Relaxed structures: BaOsGeO6

The Ge and Os atoms of BaOsGeO6 were arranged in different patterns on the sites that they share. All patterns used one cell of 18 atoms with 4 of these sites, and the atoms and the lattice relaxed.

BaOsGeO6 (P-31c), relaxed in PBEsol (VASP):
{"group": "P-31c", "cell": {"a": 5.166, "c": 11.194}, "sites": [["Ba", "2b", 0, 0, 0], ["Ge", "2c", "1/3", "2/3", 0.25], ["O", "12i", 0.001, 0.4048, 0.1518], ["Os", "2d", "1/3", "2/3", 0.75]]}

BaOsGeO6 (P-31m), unstable to distortion according to a learned potential, relaxed in PBEsol (VASP):
{"group": "P-31m", "cell": {"a": 5.212, "c": 11.278}, "sites": [["Ba", "2e", 0, 0, 0.217], ["Ge", "2c", "1/3", "2/3", 0], ["O", "6k", 0, 0.3836, 0.4084], ["O", "6k", 0, 0.402, 0.9037], ["Os", "2d", "1/3", "2/3", 0.5]]}
